V3CoNi2 (P4/mmm)

The starting structure is a calculated one from the Alexandria database (agm002323140).

Structure relaxed by r2SCAN in our DFT code. Also run on that structure: the hybrid HSE06 (our DFT code). Relaxed separately: PBEsol (our DFT code) and the machine-learned potential PET-OMat-S.

Computing times, on virtual CPUs of a shared AMD EPYC server
Method | k-points | One run
r2SCAN (our DFT code) | 16×16×4 | 65 s on 1 CPU
r2SCAN (VASP) | 16×16×4 | not given
PBEsol (our DFT code) | 16×16×4 | 40 s on 1 CPU
OFR2 (VASP) | 16×16×4 | not given
r2SCAN+rVV10 (our DFT code) | 16×16×4 | 42 s on 1 CPU
HSE06 (our DFT code) | 15×15×4 | 49 s on 8 CPUs
PET-OMat-S | n/a | under 1 s on 1 CPU
One run is the wall time to compute the 6-atom cell from scratch, at fixed geometry with those k-points, plus any analysis of its bands, orbitals and charges, which differs between methods.

The properties listed below are for a state with no moment on Co or Ni. HSE06 tends to make a metal's bands too wide and its moments too large, so a GGA is often nearer to measurement. The density of states is a broadened average over interpolated bands, and can be 20% or more from the value at the Fermi level itself.

Formation energy (eV/atom): r2SCAN gives −0.137, PBEsol gives −0.199, PET-OMat-S gives −0.176
Volume per atom (Å³): r2SCAN gives 11.52, PBEsol gives 11.37, PET-OMat-S gives 11.80
Bulk modulus (GPa): PBEsol gives 234, PET-OMat-S gives 200
Density of states at E_F (states/eV per atom): r2SCAN gives 0.88, HSE06 gives 0.59, PBEsol gives 0.98
Shear modulus (GPa): PBEsol gives 86, PET-OMat-S gives 81
Debye temperature from elasticity (K): PBEsol gives 486, PET-OMat-S gives 474
Highest phonon at Γ (cm⁻¹): PBEsol gives 306, PET-OMat-S gives 283

It has no band gap in r2SCAN. It has none in HSE06 either.

At 0 K, PBEsol finds no imaginary vibration at the zone centre.

{"space_group": "P4/mmm (No. 123)", "abc_angstrom": [2.518, 2.518, 10.909], "angles": [90, 90, 90], "sites": [["V", "1a", 0, 0, 0], ["V", "2g", 0, 0, 0.3397], ["Co", "1d", 0.5, 0.5, 0.5], ["Ni", "2h", 0.5, 0.5, 0.1681]]}